Relaxed structures: Ti7Ni6

In Ti7Ni6, every Ti atom was replaced by Zr or Hf. Each began in the structure of Ti7Ni6, and the atoms and the lattice relaxed within its symmetry.

Ti7Ni6 (R-3m), relaxed in optPBE-vdW (VASP):
{"group": "R-3m", "cell": {"a": 4.884, "c": 26.048}, "sites": [["Ni", "18h", 0.005, 0.5025, 0.4113], ["Ti", "3a", 0, 0, 0], ["Ti", "6c", 0, 0, 0.1665], ["Ti", "6c", 0, 0, 0.3443], ["Ti", "6c", 0, 0, 0.4507]]}

Zr7Ni6 (R-3m), relaxed in PBEsol (our DFT code):
{"group": "R-3m", "cell": {"a": 5.119, "c": 27.455}, "sites": [["Ni", "18h", 0.0054, 0.5027, 0.4124], ["Zr", "3a", 0, 0, 0], ["Zr", "6c", 0, 0, 0.1664], ["Zr", "6c", 0, 0, 0.3383], ["Zr", "6c", 0, 0, 0.4465]]}

Zr7Ni6 (R-3m), relaxed in optPBE-vdW (VASP):
{"group": "R-3m", "cell": {"a": 5.211, "c": 27.858}, "sites": [["Ni", "18h", 0.005, 0.5025, 0.4126], ["Zr", "3a", 0, 0, 0], ["Zr", "6c", 0, 0, 0.1665], ["Zr", "6c", 0, 0, 0.3373], ["Zr", "6c", 0, 0, 0.4467]]}

Zr7Ni6 (R-3m), relaxed in HSE06 (our DFT code):
{"group": "R-3m", "cell": {"a": 5.175, "c": 27.703}, "sites": [["Ni", "18h", 0.0019, 0.501, 0.4124], ["Zr", "3a", 0, 0, 0], ["Zr", "6c", 0, 0, 0.1666], ["Zr", "6c", 0, 0, 0.3335], ["Zr", "6c", 0, 0, 0.4457]]}

Hf7Ni6 (R-3m), relaxed in PBEsol (our DFT code):
{"group": "R-3m", "cell": {"a": 5.067, "c": 27.379}, "sites": [["Hf", "3a", 0, 0, 0], ["Hf", "6c", 0, 0, 0.1664], ["Hf", "6c", 0, 0, 0.3392], ["Hf", "6c", 0, 0, 0.4477], ["Ni", "18h", 0.0055, 0.5028, 0.4117]]}

Hf7Ni6 (R-3m), relaxed in optPBE-vdW (VASP):
{"group": "R-3m", "cell": {"a": 5.153, "c": 27.723}, "sites": [["Hf", "3a", 0, 0, 0], ["Hf", "6c", 0, 0, 0.1664], ["Hf", "6c", 0, 0, 0.3377], ["Hf", "6c", 0, 0, 0.4476], ["Ni", "18h", 0.0048, 0.5024, 0.412]]}

Hf7Ni6 (R-3m), relaxed in HSE06 (our DFT code):
{"group": "R-3m", "cell": {"a": 5.146, "c": 27.582}, "sites": [["Hf", "3a", 0, 0, 0], ["Hf", "6c", 0, 0, 0.1662], ["Hf", "6c", 0, 0, 0.3336], ["Hf", "6c", 0, 0, 0.4466], ["Ni", "18h", 0.0022, 0.5011, 0.4116]]}

Hf7Ni6 (R-3m), held on the lattice of Ti7Ni6, relaxed in r2SCAN (our DFT code):
{"group": "R-3m", "cell": {"a": 4.836, "c": 25.918}, "sites": [["Hf", "3a", 0, 0, 0], ["Hf", "6c", 0, 0, 0.1661], ["Hf", "6c", 0, 0, 0.3447], ["Hf", "6c", 0, 0, 0.4488], ["Ni", "18h", 0.0076, 0.5038, 0.4111]]}

Hf7Ni6 (R-3m), held on the lattice of Ti7Ni6, relaxed in PBEsol (our DFT code):
{"group": "R-3m", "cell": {"a": 4.81, "c": 25.69}, "sites": [["Hf", "3a", 0, 0, 0], ["Hf", "6c", 0, 0, 0.1662], ["Hf", "6c", 0, 0, 0.3445], ["Hf", "6c", 0, 0, 0.4489], ["Ni", "18h", 0.0072, 0.5036, 0.4114]]}

Hf7Ni6 (R-3m), held on the lattice of Ti7Ni6, relaxed in optPBE-vdW (VASP):
{"group": "R-3m", "cell": {"a": 4.883, "c": 26.055}, "sites": [["Hf", "3a", 0, 0, 0], ["Hf", "6c", 0, 0, 0.1663], ["Hf", "6c", 0, 0, 0.3434], ["Hf", "6c", 0, 0, 0.4487], ["Ni", "18h", 0.0069, 0.5034, 0.4116]]}

Hf7Ni6 (R-3m), held on the lattice of Ti7Ni6, relaxed in HSE06 (our DFT code):
{"group": "R-3m", "cell": {"a": 4.833, "c": 25.86}, "sites": [["Hf", "3a", 0, 0, 0], ["Hf", "6c", 0, 0, 0.1664], ["Hf", "6c", 0, 0, 0.3437], ["Hf", "6c", 0, 0, 0.4484], ["Ni", "18h", 0.0069, 0.5035, 0.4112]]}
